Relaxed structures: CdZnSSe

In CdZnSSe, one Se atom in 9 was replaced by Cl or Br. All runs used one cell of 36 atoms, in which the atoms and the lattice relaxed.

CdZnSSe (P3m1), relaxed in r2SCAN (VASP):
{"group": "P3m1", "cell": {"a": 4.041, "c": 6.781}, "sites": [["Cd", "1c", "2/3", "1/3", 0.0179], ["S", "1c", "2/3", "1/3", 0.3914], ["Se", "1b", "1/3", "2/3", 0.8504], ["Zn", "1b", "1/3", "2/3", 0.4903]]}

Cl substituting for Se in CdZnSSe (P3m1), 1 in 9, relaxed in r2SCAN (VASP):
{"group": "R3m", "cell": {"a": 12.134, "c": 20.456}, "sites": [["Cd", "9b", 0.1029, 0.5514, 0.12], ["Cd", "9b", 0.109, 0.5545, 0.4494], ["Cd", "9b", 0.1098, 0.2197, 0.119], ["Cl", "3a", 0, 0, 0.3931], ["S", "9b", 0.1107, 0.2214, 0.576], ["S", "9b", 0.1107, 0.2214, 0.2432], ["S", "9b", 0.111, 0.222, 0.9073], ["Se", "3a", 0, 0, 0.0605], ["Se", "3a", 0, 0, 0.7286], ["Se", "18c", 0.0038, 0.3348, 0.061], ["Zn", "3a", 0, 0, 0.2663], ["Zn", "3a", 0, 0, 0.6089], ["Zn", "3a", 0, 0, 0.9396], ["Zn", "18c", 0.0009, 0.3352, 0.6071]]}

Cl substituting for Se in CdZnSSe (P3m1), 1 in 9, relaxed in PBEsol (GPAW):
{"group": "R3m", "cell": {"a": 12.039, "c": 20.25}, "sites": [["Cd", "9b", 0.1023, 0.5512, 0.1197], ["Cd", "9b", 0.1091, 0.5545, 0.4494], ["Cd", "9b", 0.1095, 0.219, 0.1195], ["Cl", "3a", 0, 0, 0.3942], ["S", "9b", 0.1107, 0.2214, 0.5757], ["S", "9b", 0.1109, 0.2217, 0.2435], ["S", "9b", 0.1109, 0.2219, 0.907], ["Se", "3a", 0, 0, 0.0606], ["Se", "3a", 0, 0, 0.7287], ["Se", "18c", 0.0038, 0.3341, 0.0613], ["Zn", "3a", 0, 0, 0.2673], ["Zn", "3a", 0, 0, 0.6083], ["Zn", "3a", 0, 0, 0.939], ["Zn", "18c", 0.0008, 0.3322, 0.94]]}

Br substituting for Se in CdZnSSe (P3m1), 1 in 9, relaxed in r2SCAN (VASP):
{"group": "R3m", "cell": {"a": 12.165, "c": 20.499}, "sites": [["Br", "3a", 0, 0, 0.0611], ["Cd", "9b", 0.0954, 0.5477, 0.7884], ["Cd", "9b", 0.1093, 0.5546, 0.1162], ["Cd", "9b", 0.1101, 0.2203, 0.7847], ["S", "9b", 0.111, 0.222, 0.2436], ["S", "9b", 0.111, 0.222, 0.9088], ["S", "9b", 0.1111, 0.2221, 0.5741], ["Se", "3a", 0, 0, 0.3954], ["Se", "3a", 0, 0, 0.727], ["Se", "18c", 0.0027, 0.3341, 0.7276], ["Zn", "3a", 0, 0, 0.2756], ["Zn", "3a", 0, 0, 0.6063], ["Zn", "3a", 0, 0, 0.9289], ["Zn", "18c", 0.0005, 0.3353, 0.2737]]}

Br substituting for Se in CdZnSSe (P3m1), 1 in 9, relaxed in PBEsol (GPAW):
{"group": "R3m", "cell": {"a": 12.068, "c": 20.295}, "sites": [["Br", "3a", 0, 0, 0.0614], ["Cd", "9b", 0.0953, 0.5476, 0.7882], ["Cd", "9b", 0.1093, 0.5546, 0.1163], ["Cd", "9b", 0.1099, 0.2198, 0.7852], ["S", "9b", 0.1109, 0.5555, 0.5756], ["S", "9b", 0.111, 0.222, 0.2434], ["S", "9b", 0.111, 0.222, 0.5738], ["Se", "3a", 0, 0, 0.3956], ["Se", "3a", 0, 0, 0.7273], ["Se", "18c", 0.0027, 0.3336, 0.7279], ["Zn", "3a", 0, 0, 0.2752], ["Zn", "3a", 0, 0, 0.6058], ["Zn", "3a", 0, 0, 0.9297], ["Zn", "18c", 0.0007, 0.3353, 0.2734]]}
